Relaxed structures: Pb4SnSe5

Films of Pb4SnSe5 with (100) faces were cut to different thicknesses. Each has the bulk's composition, and bare surfaces. Indices refer to the conventional cell of the ordered crystal (I4/mmm). On the cubic axes of the simpler crystal in which Sn and Pb aren't told apart, (100) is of the type {110}. The in-plane lattice was held at the bulk's, and all atoms relaxed.

Pb4SnSe5 (I4/mmm), relaxed in PBEsol (VASP):
{"group": "I4/mmm", "cell": {"a": 4.293, "c": 30.364}, "sites": [["Pb", "4e", 0, 0, 0.1994], ["Pb", "4e", 0, 0, 0.4003], ["Se", "2b", 0, 0, 0.5], ["Se", "4e", 0, 0, 0.0979], ["Se", "4e", 0, 0, 0.2996], ["Sn", "2a", 0, 0, 0]]}

The (100) surface of Pb4SnSe5 (I4/mmm), 4.3 Å film, relaxed in PBEsol (VASP):
20
Lattice="30.3641 0 0 0 4.2927 0 0 0 15.1464" pbc="T T F"
Pb 3.049 2.146 6.412
Pb 27.316 2.146 6.412
Se 0 2.146 6.664
Se 6.092 2.146 6.651
Pb 9.159 2.146 6.675
Sn 15.182 2.146 6.741
Pb 21.205 2.146 6.675
Se 24.272 2.146 6.651
Se 12.2 2.146 6.921
Se 18.164 2.146 6.921
Se 2.982 0 8.225
Se 27.382 0 8.225
Sn 0 0 8.405
Pb 6.023 0 8.472
Se 9.09 0 8.496
Se 15.182 0 8.482
Se 21.274 0 8.496
Pb 24.342 0 8.472
Pb 12.133 0 8.734
Pb 18.231 0 8.734

The (100) surface of Pb4SnSe5 (I4/mmm), 6.4 Å film, relaxed in PBEsol (VASP):
30
Lattice="30.3641 0 0 0 4.2927 0 0 0 17.2927" pbc="T T F"
Se 12.245 2.146 6.538
Se 18.119 2.146 6.538
Pb 3.337 2.146 6.597
Se 6.064 2.146 6.568
Pb 9.425 2.146 6.585
Pb 20.939 2.146 6.585
Se 24.3 2.146 6.568
Pb 27.027 2.146 6.597
Sn 15.182 2.146 6.668
Se 0 2.146 6.877
Sn 0 0 8.646
Se 2.981 0 8.646
Pb 6.12 0 8.646
Se 9.16 0 8.646
Pb 12.19 0 8.646
Se 15.182 0 8.646
Pb 18.174 0 8.646
Se 21.204 0 8.646
Pb 24.244 0 8.646
Se 27.383 0 8.646
Se 0 2.146 10.416
Sn 15.182 2.146 10.625
Pb 3.337 2.146 10.695
Se 6.064 2.146 10.724
Pb 9.425 2.146 10.708
Pb 20.939 2.146 10.708
Se 24.3 2.146 10.724
Pb 27.027 2.146 10.695
Se 12.245 2.146 10.755
Se 18.119 2.146 10.755

The (100) surface of Pb4SnSe5 (I4/mmm), 8.6 Å film, relaxed in PBEsol (VASP):
40
Lattice="30.3641 0 0 0 4.2927 0 0 0 19.4391" pbc="T T F"
Pb 3.066 2.146 6.526
Se 6.086 2.146 6.499
Se 24.278 2.146 6.499
Pb 27.298 2.146 6.526
Se 0 2.146 6.626
Pb 9.161 2.146 6.635
Se 12.194 2.146 6.614
Se 18.171 2.146 6.614
Pb 21.203 2.146 6.635
Sn 15.182 2.146 6.687
Sn 0 0 8.403
Se 2.996 0 8.387
Pb 6.057 0 8.385
Pb 24.308 0 8.385
Se 27.368 0 8.387
Se 9.102 0 8.502
Pb 12.155 0 8.497
Se 15.182 0 8.478
Pb 18.209 0 8.497
Se 21.262 0 8.502
Pb 3.027 2.146 10.942
Se 6.08 2.146 10.937
Se 24.284 2.146 10.937
Pb 27.337 2.146 10.942
Se 0 2.146 10.961
Sn 15.182 2.146 11.036
Pb 9.126 2.146 11.054
Se 12.186 2.146 11.052
Se 18.178 2.146 11.052
Pb 21.239 2.146 11.054
Sn 0 0 12.752
Se 2.989 0 12.825
Pb 6.021 0 12.804
Se 15.182 0 12.813
Pb 24.343 0 12.804
Se 27.376 0 12.825
Se 9.096 0 12.94
Pb 12.116 0 12.913
Pb 18.248 0 12.913
Se 21.268 0 12.94
